Relaxed structures: HfS2

Biaxial strain was applied to HfS2 in the (0001) plane. Positive strain is tensile. The atoms and the rest of the lattice relaxed, so that the only stress is the imposed one.

HfS2 (P-3m1), -0.5% biaxial strain in the (0001) plane, relaxed in PBE+D3(BJ) (VASP):
{"group": "P-3m1", "cell": {"a": 3.58, "c": 5.766}, "sites": [["Hf", "1a", 0, 0, 0], ["S", "2d", "1/3", "2/3", 0.2536]]}

HfS2 (P-3m1), -1.5% biaxial strain in the (0001) plane, other dimensions held, relaxed in PBE+D3(BJ) (VASP):
{"group": "P-3m1", "cell": {"a": 3.544, "c": 5.755}, "sites": [["Hf", "1a", 0, 0, 0], ["S", "2d", "1/3", "2/3", 0.2567]]}
